Relaxed structures: SnZnSe2

In SnZnSe2, a fraction x of the Se atoms was replaced by Te. Every composition used one cell of 16 atoms with 8 of these sites, and the atoms and the lattice relaxed.

SnZnSe2 (Pmn21), relaxed in rev-vdW-DF2 (VASP):
{"group": "Pmn2_1", "cell": {"a": 4.207, "b": 11.82, "c": 4.223}, "sites": [["Se", "2a", 0, 0.11, 0.8749], ["Se", "2a", 0, 0.3782, 0.3753], ["Sn", "2a", 0, 0.8777, 0.8745], ["Zn", "2a", 0, 0.4988, 0.8753]]}

Sn4Zn4Te7Se (Cm), relaxed in rev-vdW-DF2 (VASP):
{"group": "Cm", "cell": {"a": 8.923, "b": 8.779, "c": 12.605, "beta": 90.06}, "sites": [["Se", "2a", 0.4426, 0, 0.8917], ["Sn", "2a", 0.4332, 0, 0.1091], ["Sn", "2a", 0.434, 0.5, 0.1206], ["Sn", "4b", 0.1679, 0.2644, 0.8789], ["Te", "2a", 0.1909, 0.5, 0.6296], ["Te", "2a", 0.1937, 0, 0.6313], ["Te", "2a", 0.4368, 0.5, 0.8868], ["Te", "4b", 0.1901, 0.2499, 0.1122], ["Te", "4b", 0.4415, 0.2509, 0.372], ["Zn", "2a", 0.4419, 0, 0.5021], ["Zn", "2a", 0.4435, 0.5, 0.5043], ["Zn", "4b", 0.1923, 0.2489, 0.4991]]}

SnZnTe2 (Pmmn), relaxed in rev-vdW-DF2 (VASP):
{"group": "Pmmn", "origin": 2, "cell": {"a": 4.414, "b": 4.5, "c": 12.655}, "sites": [["Sn", "2a", 0.25, 0.25, 0.8822], ["Te", "2a", 0.25, 0.25, 0.1148], ["Te", "2b", 0.25, 0.75, 0.3727], ["Zn", "2a", 0.25, 0.25, 0.4975]]}
